Relaxed structures: Mg3Zn5O8

One point defect at a time was put into Mg3Zn5O8: Mg vacancy (site 3 of 3); Mg-on-Zn antisite (site 2 of 5); H interstitial. The perfect cell has 32 atoms. Its lattice was held, and the atoms relaxed.

A neutral Mg vacancy (site 3 of 3) in Mg3Zn5O8 (Pm), 32-atom cell, spin-polarized, relaxed in PBE (VASP):
31
Lattice="0 -6.5985 0 7.738 0 -0.0243 -0.574 3.2992 7.7161" pbc="T T T"
O 6.639 -4.949 0.166
O 6.645 -1.65 0.156
Zn 3.174 -3.299 0.668
Zn 3.174 0 0.668
O 2.059 -4.949 0.805
O 2.015 -1.65 0.753
Zn 6.34 -3.3 1.252
Zn 6.34 0.001 1.252
O 4.57 -3.085 2.002
O 4.57 -0.214 2.002
Zn 1.097 -1.65 2.525
Zn 1.128 -4.949 2.559
O -0.019 -3.301 2.736
O -0.019 0.001 2.736
Mg 4.251 -1.65 3.29
O 2.437 -1.65 4.037
O 2.272 1.65 4.127
Mg 6.763 -3.286 4.461
Mg 6.763 -0.013 4.461
O 5.664 -1.65 4.666
O 5.865 1.65 4.899
Zn 2.172 -3.292 5.144
Zn 2.172 -0.008 5.144
O 0.368 -3.261 5.973
O 0.368 -0.038 5.973
Zn 4.692 -1.65 6.412
Zn 4.664 1.65 6.4
O 3.554 -3.29 6.602
O 3.554 -0.009 6.602
Mg 0.095 1.65 6.97
Mg 0.129 -1.65 7.065

A neutral Mg-on-Zn antisite (site 2 of 5) in Mg3Zn5O8 (Pm), 32-atom cell, relaxed in PBE (VASP):
32
Lattice="0 -6.5985 0 7.738 0 -0.0243 -0.574 3.2992 7.7161" pbc="T T T"
O 6.62 -1.65 0.129
O 6.633 -4.949 0.151
Zn 3.198 -3.305 0.647
Zn 3.198 0.006 0.647
O 2.059 -4.949 0.809
O 2.065 -1.65 0.808
Zn 6.351 -3.293 1.247
Zn 6.351 -0.007 1.247
O 4.551 -3.298 2.137
O 4.551 -0.001 2.137
Zn 1.102 -4.949 2.57
Zn 1.097 -1.65 2.563
O -0.023 -3.3 2.762
O -0.023 0.001 2.762
Mg 4.283 -4.949 3.198
Mg 4.269 -1.65 3.2
O 2.47 -1.65 4.037
O 2.484 1.65 4.045
Mg 6.743 -3.305 4.472
Mg 6.743 0.006 4.472
O 5.653 -1.65 4.64
O 5.64 1.65 4.666
Zn 2.161 -3.294 5.146
Zn 2.161 -0.005 5.146
O 0.346 -3.3 5.976
O 0.346 0.001 5.976
Zn 4.673 -1.65 6.394
Mg 4.667 1.65 6.401
O 3.567 -3.309 6.598
O 3.567 0.009 6.598
Mg 0.129 -1.65 7.058
Mg 0.131 1.65 7.064

A neutral H interstitial in Mg3Zn5O8 (Pm), 32-atom cell, relaxed in PBE (VASP):
33
Lattice="0 -6.5985 0 7.738 0 -0.0243 -0.574 3.2992 7.7161" pbc="T T T"
O 6.603 -4.949 0.223
O 6.601 -1.65 0.18
O 2.233 -4.949 0.445
Zn 3.267 -3.126 0.745
Zn 3.267 -0.174 0.745
O 1.977 -1.65 0.848
Zn 6.325 -3.282 1.288
Zn 6.325 -0.017 1.288
O 4.54 -3.279 2.228
O 4.54 -0.02 2.228
Zn 1.08 -1.65 2.638
Zn 0.969 -4.949 2.785
O -0.053 -3.292 2.797
O -0.053 -0.007 2.797
Mg 4.252 -4.949 3.24
Mg 4.258 -1.65 3.318
O 2.45 -1.65 4.099
O 2.456 1.65 4.054
Mg 6.699 -3.304 4.501
Mg 6.699 0.004 4.501
O 5.651 -1.65 4.723
O 5.626 1.65 4.66
Zn 2.132 -3.305 5.184
Zn 2.132 0.006 5.184
O 0.299 -3.315 5.982
O 0.299 0.016 5.982
Zn 4.67 1.65 6.412
Zn 4.662 -1.65 6.46
O 3.529 -3.302 6.648
O 3.529 0.003 6.648
Mg -0.017 -1.65 6.985
Mg 0.083 1.65 7.075
H 2.225 -1.65 7.342
